Relaxed structures: BaFePtO6

In BaFePtO6, the spins of the Fe atoms were started parallel, alternating in sign from one plane of Fe to the next, or absent. The atoms, the lattice and the sizes of the moments relaxed in each state.

BaFePtO6 (P-31c), spins ferromagnetic, relaxed in r2SCAN (VASP):
{"group": "P-31c", "cell": {"a": 5.111, "c": 11.435}, "sites": [["Ba", "2b", 0, 0, 0], ["Fe", "2d", "1/3", "2/3", 0.75], ["O", "12i", 0.0176, 0.3901, 0.658], ["Pt", "2c", "1/3", "2/3", 0.25]]}

BaFePtO6 (P-31c), spins ferromagnetic, relaxed in PBEsol (VASP):
{"group": "P-31c", "cell": {"a": 5.103, "c": 11.223}, "sites": [["Ba", "2b", 0, 0, 0], ["Fe", "2d", "1/3", "2/3", 0.75], ["O", "12i", 0.0172, 0.3911, 0.6568], ["Pt", "2c", "1/3", "2/3", 0.25]]}

BaFePtO6 (P-31c), spins ferromagnetic, relaxed in r2SCAN-L (VASP):
{"group": "P-31c", "cell": {"a": 5.132, "c": 11.372}, "sites": [["Ba", "2b", 0, 0, 0], ["Fe", "2d", "1/3", "2/3", 0.75], ["O", "12i", 0.0188, 0.3914, 0.657], ["Pt", "2c", "1/3", "2/3", 0.25]]}

BaFePtO6 (started in P-31c), spins alternating (0001) planes, relaxed in PBEsol (VASP) (doubtful):
{"group": "P312", "cell": {"a": 5.102, "c": 11.244}, "sites": [["Ba", "2h", "1/3", "2/3", 0.25], ["Fe", "1a", 0, 0, 0], ["Fe", "1f", "2/3", "1/3", 0.5], ["O", "6l", 0.3162, 0.0408, 0.9069], ["O", "6l", 0.3506, 0.0577, 0.407], ["Pt", "1b", 0, 0, 0.5], ["Pt", "1e", "2/3", "1/3", 0]]}

BaFePtO6 (P-31c), no spin, relaxed in r2SCAN (VASP):
{"group": "P-31c", "cell": {"a": 5.118, "c": 11.233}, "sites": [["Ba", "2b", 0, 0, 0], ["Fe", "2d", "1/3", "2/3", 0.75], ["O", "12i", 0.0158, 0.4027, 0.6552], ["Pt", "2c", "1/3", "2/3", 0.25]]}

BaFePtO6 (P-31c), no spin, relaxed in PBEsol (VASP):
{"group": "P-31c", "cell": {"a": 5.112, "c": 11.066}, "sites": [["Ba", "2b", 0, 0, 0], ["Fe", "2d", "1/3", "2/3", 0.75], ["O", "12i", 0.0165, 0.4004, 0.6546], ["Pt", "2c", "1/3", "2/3", 0.25]]}

BaFePtO6 (P-31c), no spin, relaxed in r2SCAN-L (VASP):
{"group": "P-31c", "cell": {"a": 5.14, "c": 11.192}, "sites": [["Ba", "2b", 0, 0, 0], ["Fe", "2d", "1/3", "2/3", 0.75], ["O", "12i", 0.0172, 0.402, 0.6545], ["Pt", "2c", "1/3", "2/3", 0.25]]}
